Relaxed structures: Ga3AlSe2S2

In Ga3AlSe2S2, a fraction x of the Al atoms was replaced by In. Every composition used one cell of 16 atoms with 2 of these sites, and the atoms and the lattice relaxed.

Ga3AlSe2S2 (Cm), relaxed in rev-vdW-DF2 (VASP):
{"group": "Cm", "cell": {"a": 6.387, "b": 3.689, "c": 15.838, "beta": 90.01}, "sites": [["Al", "2a", 0.1666, 0.5, 0.1622], ["Ga", "2a", 0.1667, 0.5, 0.3198], ["Ga", "2a", 0.3332, 0, 0.6803], ["Ga", "2a", 0.3335, 0, 0.8351], ["S", "2a", 0.1669, 0.5, 0.9019], ["S", "2a", 0.3332, 0, 0.0995], ["Se", "2a", 0.1665, 0.5, 0.6032], ["Se", "2a", 0.3334, 0, 0.398]]}

Ga3InSe2S2 (Cm), relaxed in rev-vdW-DF2 (VASP):
{"group": "Cm", "cell": {"a": 6.52, "b": 3.766, "c": 16.023, "beta": 90.01}, "sites": [["Ga", "2a", 0.1667, 0.5, 0.3297], ["Ga", "2a", 0.3333, 0, 0.6796], ["Ga", "2a", 0.3335, 0, 0.8329], ["In", "2a", 0.1666, 0.5, 0.1655], ["S", "2a", 0.1668, 0.5, 0.896], ["S", "2a", 0.3332, 0, 0.0867], ["Se", "2a", 0.1667, 0.5, 0.6052], ["Se", "2a", 0.3333, 0, 0.4043]]}
